Computed properties of Au2In2Se3S (Pm)

This crystal was modelled from AuAlS2 (Pccm) by replacing 75% of the S by Se in an ordered pattern, then replacing Al by In.

Method
HSE06+D3: hybrid DFT (VASP), gave the structure
r2SCAN+D3(BJ): meta-GGA DFT (our DFT code), relaxed for itself
PET-MAD-S 1.6+D3(BJ): machine-learned potential, relaxed for itself

Computing times, on virtual CPUs of a shared AMD EPYC server
Method | k-points | One run
HSE06+D3 (VASP) | 3×2×2 | not given
r2SCAN+D3(BJ) (our DFT code) | 5×4×4 | 86 s on 1 CPU
r2SCAN (GPAW) | 5×4×4 | not given
HLE17 (VASP) | 5×4×4 | not given
DSH (our DFT code) | 3×2×2 | 74 s on 1 CPU
PET-MAD-S 1.6+D3(BJ) | n/a | under 1 s on 1 CPU
One run is the wall time to compute the 8-atom cell from scratch, at fixed geometry with those k-points, plus any analysis of its bands, orbitals and charges, which differs between methods. One run of DSH (our DFT code) leaves out the run for its permittivity. Semilocal runs correct the energies, forces and stresses of HSE06+D3 (VASP) for a coarse k-mesh, and a single run's time leaves them out.

The formation energy's elemental references include the S8 molecule. HSE06+D3 (VASP): In tests on layered crystals, this functional mostly had a layer's own lattice within 1%, but put the layers 2 to 3% too far apart. The HSE06+D3 k-mesh is coarse, which can put its gap about 0.1 eV off.

Structure
data_Au2In2Se3S
_symmetry_space_group_name_H-M 'Pm'
_symmetry_Int_Tables_number 6
_cell_length_a 4.763
_cell_length_b 6.805
_cell_length_c 6.754
_cell_angle_alpha 90
_cell_angle_beta 91.27
_cell_angle_gamma 90
loop_
_atom_site_label
_atom_site_fract_x
_atom_site_fract_y
_atom_site_fract_z
In1 0.0006 0.2515 0.4974
Se1 0.7106 0 0.2822
Se2 0.2993 0 0.7069
Se3 0.7149 0.5 0.7101
S1 0.2641 0.5 0.3003
Au1 0.008 0 0.9962
Au2 0.0019 0.5 0.0095

Properties
Property | Method and value
Band gap (eV) | HSE06+D3 gives 2.24, r2SCAN+D3(BJ) gives 1.43
Formation energy (eV/atom) | r2SCAN+D3(BJ) gives −0.465, PET-MAD-S 1.6+D3(BJ) gives −0.449
Volume per atom (Å³) | HSE06+D3 gives 27.36, r2SCAN+D3(BJ) gives 26.27, PET-MAD-S 1.6+D3(BJ) gives 26.15
Bulk modulus (GPa) | PET-MAD-S 1.6+D3(BJ) gives 23

In HSE06+D3 the gap is indirect; the valence edge is mainly Au d, Se p and Au s. PBEsol+D3(BJ) in the program VASP disagrees on the formation energy, giving −0.273 eV/atom. Local-orbital BLYP+D3 in the program SIESTA has no result, as it relaxes the parent to another structure.

Stability
At 0 K, HSE06+D3 finds no imaginary vibration at the zone centre.